Relaxed structures: TiO2

Films of TiO2 with (001) faces were cut to different thicknesses. Each has the bulk's composition, and bare surfaces. The in-plane lattice was held at the bulk's, and all atoms relaxed.

The (001) surface of TiO2 (P42/mnm), 4.5 Å film, relaxed in PBE (VASP):
9
Lattice="4.6466 0 0 0 4.6466 0 0 0 15.9676" pbc="T T F"
O 3.642 1.005 6.541
O 1.005 3.642 6.541
Ti 2.323 2.323 6.627
Ti 0 0 7.984
O 1.419 1.419 7.984
O 3.227 3.227 7.984
Ti 2.323 2.323 9.341
O 3.642 1.005 9.427
O 1.005 3.642 9.427
